Relaxed structures from a DFT study of Zn on Al's site in AlSb (F-43m)

They can include metastable forms and reference structures, such as a clean host or a free molecule. Learned potentials proposed many of the starting structures, and made any amorphous part.

A periodic cell (Al26Sb27Zn, charge -1), relaxed in r2SCAN+rVV10:
54
Lattice="9.2372 0 -9.2372 0 9.2372 -9.2372 9.2372 9.2372 0" pbc="T T T"
Al 12.297 12.299 -18.447
Al 15.414 15.412 -18.439
Sb 10.738 10.748 -16.971
Sb 16.965 16.973 -16.963
Sb 13.855 13.852 -16.942
Al 12.294 9.269 -15.416
Al 9.259 12.298 -15.413
Al 15.389 12.316 -15.387
Al 12.319 15.383 -15.393
Al 18.441 15.414 -15.41
Al 15.407 18.444 -15.408
Sb 10.775 7.701 -13.869
Sb 7.69 10.781 -13.865
Sb 13.857 10.762 -13.855
Sb 10.769 13.851 -13.859
Sb 16.942 13.853 -13.853
Sb 13.855 16.934 -13.856
Al 12.313 6.167 -12.312
Al 9.236 9.238 -12.325
Al 15.418 9.264 -12.294
Al 6.164 12.32 -12.309
Al 12.324 12.316 -12.324
Al 18.448 12.296 -12.299
Al 9.277 15.412 -12.296
Al 15.393 15.385 -12.318
Al 12.306 18.446 -12.302
Sb 10.778 4.611 -10.78
Sb 7.696 7.698 -10.777
Sb 13.87 7.698 -10.774
Sb 4.609 10.783 -10.779
Sb 10.778 10.779 -10.777
Sb 7.701 13.875 -10.774
Sb 13.856 13.853 -10.77
Sb 16.972 10.746 -10.74
Sb 10.751 16.974 -10.746
Al 15.412 12.296 -9.265
Al 12.301 15.414 -9.268
Al 9.237 6.148 -9.236
Zn 0.003 9.238 -9.235
Al 6.149 9.238 -9.236
Al 12.326 9.237 -9.235
Al 9.239 12.326 -9.234
Sb 7.691 4.611 -7.696
Sb 4.606 7.7 -7.696
Sb 10.777 7.697 -7.697
Sb 7.698 10.779 -7.696
Sb 13.865 10.782 -7.692
Sb 10.777 13.876 -7.696
Al 6.163 6.168 -6.159
Al 12.312 12.319 -6.16
Al 9.238 9.236 -6.147
Sb 4.619 4.626 -4.617
Sb 7.703 7.697 -4.601
Sb 10.782 10.78 -4.608

A periodic cell (Al63Sb64Zn, charge -1), relaxed in r2SCAN+rVV10:
128
Lattice="-12.3163 0 12.3163 0 12.3163 12.3163 -12.3163 12.3163 0" pbc="T T T"
Al -6.154 3.081 3.077
Al -9.241 6.169 3.076
Sb -4.62 4.628 4.619
Sb -7.699 7.709 4.618
Sb -10.783 10.78 4.607
Sb -13.864 13.854 4.608
Al -12.324 12.317 6.148
Al -6.158 0.002 6.157
Al -9.239 3.081 6.164
Al -3.077 3.081 6.153
Al -6.158 6.169 6.159
Al -9.245 9.249 6.154
Al -9.241 15.394 6.152
Sb -7.699 4.628 7.699
Sb -10.78 7.704 7.696
Sb -4.617 7.708 7.701
Sb -13.865 10.779 7.693
Sb -7.7 10.783 7.698
Sb -16.936 13.863 7.696
Sb -10.784 13.857 7.693
Sb -13.859 16.942 7.697
Al -6.163 3.081 9.24
Al -9.244 6.162 9.242
Al -3.075 6.169 9.244
Al -12.325 9.24 9.235
Al -6.155 9.25 9.244
Al -15.399 12.321 9.236
Al -9.24 12.323 9.238
Al -12.317 15.402 9.236
Al -6.152 15.392 9.239
Sb -10.776 4.61 10.776
Sb -13.858 7.694 10.777
Sb -7.699 7.705 10.777
Sb -16.94 10.777 10.77
Sb -10.783 10.781 10.774
Sb -4.606 10.778 10.783
Sb -20.024 13.856 10.771
Sb -13.857 13.862 10.777
Sb -7.694 13.855 10.782
Sb -16.937 16.942 10.777
Sb -10.775 16.939 10.777
Sb -13.852 20.027 10.779
Al -12.318 6.148 12.316
Al -6.159 6.165 12.321
Al -15.399 9.239 12.311
Al -9.241 9.242 12.318
Al -18.485 12.317 12.311
Al -12.319 12.321 12.319
Al -6.147 12.317 12.322
Al -21.572 15.375 12.338
Al -15.398 15.401 12.318
Al -9.235 15.4 12.317
Al -12.315 18.484 12.317
Al -15.376 21.569 12.346
Zn -12.316 24.629 12.316
Sb -23.123 13.832 13.827
Sb -20.015 16.934 13.845
Sb -13.831 23.12 13.832
Sb -13.858 4.608 13.855
Sb -16.937 7.702 13.854
Sb -10.779 7.695 13.854
Sb -20.026 10.78 13.852
Sb -13.86 10.778 13.857
Sb -7.696 10.778 13.858
Sb -16.939 13.855 13.852
Sb -10.775 13.86 13.858
Sb -4.609 13.855 13.863
Sb -13.855 16.94 13.857
Sb -7.697 16.942 13.858
Sb -16.93 20.012 13.857
Sb -10.778 20.027 13.855
Al -15.391 6.159 15.389
Al -18.478 9.249 15.389
Al -12.314 9.239 15.396
Al -21.576 12.342 15.374
Al -15.396 12.322 15.398
Al -9.235 12.318 15.398
Al -24.613 15.375 15.377
Al -18.482 15.394 15.392
Al -12.315 15.4 15.398
Al -21.556 18.465 15.392
Al -15.399 18.472 15.402
Al -18.475 21.546 15.396
Al -12.346 21.57 15.378
Al -15.385 24.598 15.384
Sb -13.856 7.701 16.937
Sb -16.934 10.78 16.938
Sb -10.773 10.776 16.939
Sb -20.018 13.849 16.931
Sb -13.85 13.855 16.939
Sb -7.698 13.861 16.935
Sb -23.103 16.932 16.932
Sb -16.935 16.924 16.935
Sb -10.775 16.942 16.937
Sb -20.015 20.003 16.931
Sb -13.858 20.015 16.933
Sb -16.946 23.09 16.938
Al -15.386 9.247 18.481
Al -18.475 12.323 18.474
Al -12.31 12.316 18.486
Al -15.393 15.393 18.482
Al -24.628 18.476 18.474
Al -18.474 18.467 18.474
Al -12.322 18.479 18.473
Al -21.548 21.546 18.474
Al -15.404 21.549 18.472
Sb -13.847 10.776 20.029
Sb -16.931 13.847 20.018
Sb -10.77 13.854 20.024
Sb -20.013 16.925 20.013
Sb -13.845 16.932 20.015
Sb -23.087 20.007 20.013
Sb -16.933 20.003 20.016
Sb -20.006 23.091 20.005
Al -18.476 21.547 21.548
Al -15.373 12.339 21.576
Al -12.337 15.374 21.571
Al -21.545 18.473 21.552
Al -15.395 18.462 21.555
Al -24.596 21.565 21.57
Al -21.563 24.599 21.564
Sb -13.827 13.831 23.121
Sb -16.935 16.93 23.102
Sb -20.016 20.016 23.096
Sb -23.116 23.12 23.117
Al -15.379 15.373 24.61
Al -18.475 18.478 24.628
Al -21.572 21.571 24.605

A periodic cell (Al26Sb27Zn, charge -1), relaxed in HSE06:
54
Lattice="9.2372 0 -9.2372 0 9.2372 -9.2372 9.2372 9.2372 0" pbc="T T T"
Al 12.302 12.302 -18.45
Al 15.41 15.408 -18.443
Sb 10.753 10.761 -16.958
Sb 13.855 13.853 -16.94
Sb 16.947 16.957 -16.945
Al 12.298 9.266 -15.412
Al 9.259 12.301 -15.41
Al 15.389 12.316 -15.388
Al 12.318 15.384 -15.393
Al 18.445 15.409 -15.407
Al 15.403 18.45 -15.403
Sb 10.775 7.7 -13.865
Sb 7.693 10.782 -13.862
Sb 13.857 10.766 -13.855
Sb 10.771 13.852 -13.857
Sb 16.94 13.853 -13.854
Sb 13.855 16.932 -13.856
Al 12.313 6.168 -12.312
Al 9.236 9.238 -12.323
Al 15.414 9.264 -12.297
Al 6.163 12.32 -12.311
Al 12.322 12.315 -12.323
Al 18.451 12.301 -12.302
Al 9.27 15.409 -12.301
Al 15.393 15.386 -12.318
Al 12.31 18.45 -12.307
Sb 10.779 4.614 -10.779
Sb 7.697 7.699 -10.777
Sb 13.867 7.7 -10.773
Sb 4.612 10.782 -10.779
Sb 10.777 10.779 -10.776
Sb 16.957 10.762 -10.753
Sb 7.7 13.87 -10.775
Sb 13.857 13.853 -10.773
Sb 10.768 16.956 -10.763
Al 15.408 12.302 -9.26
Al 12.305 15.408 -9.264
Al 9.236 6.148 -9.237
Al 6.151 9.239 -9.237
Al 12.324 9.237 -9.235
Al 9.238 12.324 -9.235
Zn 9.238 18.469 -9.237
Sb 7.694 4.614 -7.695
Sb 4.609 7.701 -7.697
Sb 10.777 7.697 -7.697
Sb 7.699 10.778 -7.695
Sb 13.862 10.781 -7.694
Sb 10.777 13.87 -7.696
Al 3.077 3.082 -6.16
Al 6.162 6.167 -6.159
Al 9.24 9.237 -6.148
Sb 4.619 4.626 -4.616
Sb 7.701 7.699 -4.606
Sb 10.781 10.782 -4.611

A periodic cell (Al26Sb27Zn, net moment 1 μB), relaxed in HSE06:
54
Lattice="9.2372 0 -9.2372 0 9.2372 -9.2372 9.2372 9.2372 0" pbc="T T T"
Al 12.301 12.312 -18.451
Al 15.402 15.408 -18.456
Sb 10.755 10.749 -16.955
Sb 13.853 13.85 -16.934
Sb 16.948 16.931 -16.945
Al 12.302 9.265 -15.408
Al 9.26 12.312 -15.411
Al 15.389 12.318 -15.39
Al 18.458 15.407 -15.398
Sb 10.779 7.696 -13.861
Sb 7.701 10.778 -13.859
Sb 13.856 10.764 -13.856
Sb 10.777 13.849 -13.858
Sb 16.933 13.85 -13.853
Sb 13.855 16.928 -13.856
Al 6.16 6.162 -12.313
Al 12.315 6.169 -12.313
Al 9.24 9.24 -12.32
Al 15.409 9.265 -12.302
Al 12.321 12.317 -12.322
Al 18.451 12.313 -12.301
Al 9.256 15.408 -12.31
Sb 10.778 4.611 -10.778
Sb 7.7 7.698 -10.773
Sb 13.862 7.697 -10.776
Sb 4.615 10.779 -10.772
Sb 10.777 10.775 -10.777
Sb 16.955 10.751 -10.756
Sb 13.858 13.849 -10.778
Sb 7.7 13.859 -10.775
Sb 10.767 16.931 -10.763
Al 15.409 12.313 -9.259
Al 12.313 15.407 -9.251
Zn 9.238 0.011 -9.237
Al 9.237 6.154 -9.237
Al 6.154 9.24 -9.234
Al 12.321 9.239 -9.239
Al 9.238 12.322 -9.235
Sb 7.696 4.611 -7.695
Sb 4.614 7.697 -7.694
Sb 10.773 7.698 -7.7
Sb 7.697 10.775 -7.695
Sb 13.86 10.777 -7.7
Sb 10.778 13.857 -7.696
Al 6.17 0.002 -6.169
Al 3.08 3.087 -6.157
Al 6.161 6.168 -6.157
Al 12.313 6.16 -6.16
Al 9.236 9.239 -6.152
Sb 4.619 4.62 -4.616
Sb 7.697 7.697 -4.611
Sb 10.774 10.778 -4.613
Al 3.068 0.002 -3.066
Al 6.161 3.087 -3.076

A periodic cell (Al26Sb27Zn, charge -1), relaxed in DD-RSH-CAM:
54
Lattice="9.2372 0 -9.2372 0 9.2372 -9.2372 9.2372 9.2372 0" pbc="T T T"
Al 12.305 12.305 -18.451
Al 15.407 15.405 -18.444
Sb 10.761 10.771 -16.95
Sb 13.854 13.853 -16.938
Sb 16.936 16.948 -16.934
Al 12.301 9.265 -15.41
Al 9.259 12.304 -15.407
Al 15.39 12.315 -15.389
Al 12.317 15.384 -15.393
Al 18.445 15.405 -15.404
Al 15.399 18.451 -15.399
Sb 10.775 7.701 -13.865
Sb 7.693 10.783 -13.861
Sb 13.857 10.767 -13.855
Sb 10.773 13.852 -13.857
Sb 16.938 13.853 -13.854
Sb 13.855 16.93 -13.856
Al 12.314 6.168 -12.312
Al 9.236 9.238 -12.323
Al 15.411 9.264 -12.3
Al 6.163 12.321 -12.311
Al 12.322 12.314 -12.323
Al 18.451 12.304 -12.305
Al 9.27 15.405 -12.304
Al 15.394 15.386 -12.317
Al 12.314 18.451 -12.311
Sb 10.779 4.615 -10.78
Sb 7.697 7.699 -10.776
Sb 13.867 7.7 -10.774
Sb 4.613 10.783 -10.78
Sb 10.776 10.778 -10.776
Sb 16.948 10.772 -10.761
Sb 7.7 13.87 -10.775
Sb 13.857 13.853 -10.774
Sb 10.779 16.947 -10.773
Al 15.405 12.305 -9.259
Al 12.309 15.404 -9.263
Al 9.236 6.148 -9.237
Al 6.151 9.238 -9.237
Al 12.324 9.237 -9.235
Al 9.239 12.324 -9.235
Zn 9.238 18.467 -9.237
Sb 7.694 4.615 -7.694
Sb 4.61 7.701 -7.697
Sb 10.776 7.697 -7.697
Sb 7.699 10.778 -7.696
Sb 13.861 10.782 -7.693
Sb 10.777 13.87 -7.695
Al 3.077 3.083 -6.16
Al 6.162 6.167 -6.159
Al 9.24 9.236 -6.148
Sb 4.619 4.627 -4.616
Sb 7.701 7.699 -4.607
Sb 10.782 10.783 -4.611

A periodic cell (Al26Sb27Zn, net moment 1 μB), relaxed in DD-RSH-CAM:
54
Lattice="9.2372 0 -9.2372 0 9.2372 -9.2372 9.2372 9.2372 0" pbc="T T T"
Al 12.304 12.315 -18.451
Al 15.399 15.405 -18.456
Sb 10.763 10.759 -16.947
Sb 13.853 13.849 -16.933
Sb 16.936 16.923 -16.933
Al 12.305 9.266 -15.406
Al 9.26 12.315 -15.408
Al 15.389 12.317 -15.39
Al 18.458 15.404 -15.395
Sb 10.779 7.696 -13.861
Sb 7.701 10.779 -13.859
Sb 13.856 10.765 -13.856
Sb 10.778 13.849 -13.858
Sb 16.931 13.849 -13.853
Sb 13.855 16.927 -13.856
Al 6.16 6.162 -12.313
Al 12.315 6.169 -12.313
Al 9.239 9.24 -12.321
Al 15.407 9.266 -12.304
Al 12.321 12.317 -12.322
Al 18.451 12.316 -12.304
Al 9.257 15.405 -12.313
Sb 10.779 4.611 -10.778
Sb 7.7 7.699 -10.773
Sb 13.863 7.696 -10.777
Sb 4.616 10.78 -10.773
Sb 10.777 10.775 -10.776
Sb 16.947 10.761 -10.764
Sb 13.858 13.849 -10.78
Sb 7.699 13.859 -10.775
Sb 10.779 16.922 -10.774
Al 15.406 12.316 -9.258
Al 12.316 15.404 -9.251
Zn 9.237 0.007 -9.237
Al 9.237 6.154 -9.237
Al 6.153 9.24 -9.234
Al 12.321 9.239 -9.239
Al 9.238 12.323 -9.235
Sb 7.695 4.611 -7.695
Sb 4.614 7.696 -7.694
Sb 10.773 7.698 -7.7
Sb 7.698 10.775 -7.696
Sb 13.859 10.778 -7.7
Sb 10.778 13.858 -7.695
Al 6.166 0.002 -6.165
Al 3.08 3.087 -6.157
Al 6.161 6.168 -6.157
Al 12.313 6.16 -6.16
Al 9.236 9.24 -6.152
Sb 4.619 4.62 -4.616
Sb 7.697 7.696 -4.61
Sb 10.775 10.779 -4.613
Al 3.072 0.003 -3.07
Al 6.161 3.088 -3.076
